Relaxed structures: Sn2GeSiO8

One point defect at a time was put into Sn2GeSiO8: Ge interstitial; Li interstitial. The perfect cell has 24 atoms. Its lattice was held, and the atoms relaxed.

Sn2GeSiO8 (C2), relaxed in PBEsol (Quantum ESPRESSO):
{"group": "C2", "cell": {"a": 7.004, "b": 6.991, "c": 7.677, "beta": 90.39}, "sites": [["Ge", "2a", 0, 0.8359, 0], ["O", "4c", 0.0055, 0.7145, 0.2007], ["O", "4c", 0.0095, 0.2824, 0.3182], ["O", "4c", 0.1914, 0.0298, 0.5232], ["O", "4c", 0.2059, 0.9776, 0.9738], ["Si", "2b", 0, 0.1611, 0.5], ["Sn", "4c", 0.1745, 0.4971, 0.2555]]}

A neutral Ge interstitial in Sn2GeSiO8 (C2), 24-atom cell, relaxed in PBEsol (Quantum ESPRESSO):
25
Lattice="0 6.9911 0 -7.0044 0 0.025 3.4777 -3.4955 7.6644" pbc="T T T"
O -5.021 4.02 0.039
Ge -6.598 5.407 0.078
Ge -6.79 1.359 0.283
O -0.792 -0.169 0.394
O -3.981 2.106 1.42
Sn -2.723 -0.203 1.719
O 0.152 4.737 1.652
Sn -5.346 3.506 2.149
O 0.244 1.918 2.295
O -3.784 5.013 2.615
O -1.535 0.242 3.37
Si -0.146 0.996 3.626
O 1.172 0.025 3.861
O -4.979 3.421 4.13
Si -3.673 4.424 4.151
O -2.242 3.665 4.258
O -0.095 1.825 5.079
O -3.748 -1.484 5.369
Sn 2.151 0.147 5.54
Sn -0.98 3.453 5.702
O -0.145 -1.797 6.105
O -3.551 1.514 6.078
O 1.322 0.082 7.331
Ge -0.253 -0.68 7.482
O -1.896 3.267 7.477

A neutral Li interstitial in Sn2GeSiO8 (C2), 24-atom cell, relaxed in PBEsol (Quantum ESPRESSO):
25
Lattice="0 6.9911 0 -7.0044 0 0.025 3.4777 -3.4955 7.6644" pbc="T T T"
O -5.685 6.753 0.04
Ge -0.192 5.821 0.168
O -1.617 6.823 0.347
O -0.136 4.711 1.533
O -3.715 1.881 1.563
Sn -5.663 3.347 1.932
Sn -2.732 0.058 1.988
Li -1.669 3.601 2.136
O -3.425 5.169 2.375
O -0.178 2.17 2.496
O -1.494 0.182 3.548
Si -0.2 1.133 3.775
O -5.07 3.738 3.775
O 1.237 0.329 3.861
Si -3.685 4.585 3.906
O -2.373 3.611 4.121
O -3.704 -1.372 5.154
O -0.277 1.821 5.269
Sn 2.154 0.158 5.604
Sn -1.485 3.252 5.859
O -0.272 -2.188 6.135
O -3.693 1.67 6.185
O 1.242 -0.157 7.334
Ge -0.259 -1.087 7.48
O -1.714 -0.1 7.655
